Magnetic moments of Mo3MnC3 (Cmcm)

The starting structure is that of Mo3CoB3 (Cmcm), with Co replaced by Mn, and B replaced by C.

VASP relaxed the atoms and the lattice in PBE, with PBE PAW potentials (C, Mn_pv, Mo_pv), a 520 eV cutoff, Gaussian smearing of 0.1 eV and 6×5×3 k-points along the computed cell's own vectors. The spins are collinear and spin–orbit coupling is left out, so no moment has an orbital part. An atom's moment is the part within a sphere round it, so the atoms' moments needn't add up to the cell's. In a test, such moments on V to Ni lay typically 0.2 to 0.4 μB from measured ordered moments. In a test, a search of spin orders like the one below ended with antiparallel spins for three in four known antiferromagnets, and with parallel ones for seven in eight ferromagnets.

Computing times, on virtual CPUs of a shared Intel Xeon server
Method | k-points | Work | Runs | Total CPU time
PBE (VASP) | 6×5×3 | 1 cell of 28 atoms, relaxed | 11 | 9.6 h
A total includes any relaxation, mostly from another method's geometry, and further runs for band edges, spin states, other properties or references, whose cells and meshes can differ.

A machine-learned potential finds that the relaxed structure, once disturbed, distorts and gains about 92 meV per atom or more. The atoms moved far, or the cell changed much in shape, as it relaxed. So its bonds may not be those of the starting structure. The PBE formation energy is against the pure elements, each relaxed by the same method, and has no fitted corrections. In a test on known compounds, such values lay typically 0.05 eV per atom from measured enthalpies, and over 0.18 in one case of ten.

Net spin moment of the 28-atom cell: PBE gives 0.00 μB
Formation energy: PBE gives 0.135 eV/atom
Volume: PBE gives 10.49 Å³ per atom

In PBE the state given has antiparallel spins that cancel, and no gap or one of under 0.1 eV. Its spins started with sizes of 4 μB on Mn. The cell was doubled to hold this order. The crystal was first relaxed from a start with parallel spins, and two other patterns of signs were then tried at that geometry. The lower lay 14 meV per atom of Mn below the first state, so it was relaxed in its turn and is the one given. The first had parallel spins, with a net moment of 5.77 μB for this cell. An order that wasn't tried may lie lower. The relaxation kept the symmetry of the atoms and their starting spins. Any distortions of under 0.02 Å were then averaged out.

As the formation energy is positive, the crystal is unstable against its elements in this method.

The crystal is orthorhombic (Cmcm). Its 28-atom cell in POSCAR format:
Mo3MnC3
1.0
1.4268 -4.8495 0
5.7071 0 0
0 0 10.6099
C Mn Mo
12 4 12
Direct
0.232 0.442 0.4009
0.768 0.058 0.5991
0.232 0.442 0.0991
0.768 0.058 0.9009
0.6698 0.3326 0.25
0.3302 0.1674 0.75
0.232 0.942 0.4009
0.768 0.558 0.5991
0.232 0.942 0.0991
0.768 0.558 0.9009
0.6698 0.8326 0.25
0.3302 0.6674 0.75
0 0.25 0.5
0 0.25 0
0 0.75 0.5
0 0.75 0
0.5974 0.1006 0.3878
0.4026 0.3994 0.6122
0.5974 0.1006 0.1122
0.4026 0.3994 0.8878
0.0883 0.2279 0.25
0.9117 0.2721 0.75
0.5974 0.6006 0.3878
0.4026 0.8994 0.6122
0.5974 0.6006 0.1122
0.4026 0.8994 0.8878
0.0883 0.7279 0.25
0.9117 0.7721 0.75

Spin moments in μB, in the same order of atoms:
PBE: 0.00 0.00 0.00 0.00 0.00 0.00 0.00 0.00 0.00 0.00 0.00 0.00 1.62 −1.62 −1.62 1.62 0.01 0.01 −0.01 −0.01 0.00 0.00 −0.01 −0.01 0.01 0.01 0.00 0.00